Computed properties of NiAuAg2In2 (P3m1)

This crystal was derived from NiAuCu2In2 (P3m1; itself made from Cu2In by substitution) by replacing Cu by Ag.

GPAW relaxed the cell in PBEsol, with GPAW's PBE PAW data sets, plane waves to 650 eV, Gaussian smearing of 0.1 eV. A copy was also relaxed with the machine-learned potential SevenNet-0.

Computing times, on virtual CPUs of a shared server
Method | k-points | One run
PBEsol (GPAW) | 10×10×7 | 1.8 min on 6 CPUs
rSCAN (VASP) | 10×10×7 | not given
SevenNet-0 | n/a | under 1 s on 1 CPU
One run is the wall time to compute the 6-atom cell from scratch, at fixed geometry with those k-points, plus any analysis of its bands, orbitals and charges, which differs between methods.

A machine-learned potential finds that this structure, once disturbed, distorts and gains at least 12 meV per atom. The density of states is a broadened average over interpolated bands, and can be 20% or more from the value at the Fermi level itself. The properties listed below are for a state with no moment on Ni.

Formation energy (eV/atom): PBEsol gives −0.057, SevenNet-0 gives −0.030
Volume per atom (Å³): PBEsol gives 17.02, SevenNet-0 gives 18.13
Density of states at E_F (states/eV per atom): PBEsol gives 0.30

It has no band gap in PBEsol. BLYP in the program VASP has no result, as its relaxation didn't settle in 14 steps.

At 0 K, SevenNet-0 finds almost no stiffness against one strain.

The crystal is trigonal (P3m1). Its primitive cell in POSCAR format:
NiAuAg2In2
1.0
4.5547 0 0
-2.2774 3.9445 0
0 0 5.6831
Ni Ag In Au
1 2 2 1
Direct
0.6667 0.3333 0.2813
0 0 0.499
0.3333 0.6667 0.6996
0.6667 0.3333 0.7924
0.3333 0.6667 0.2183
0 0 0.0094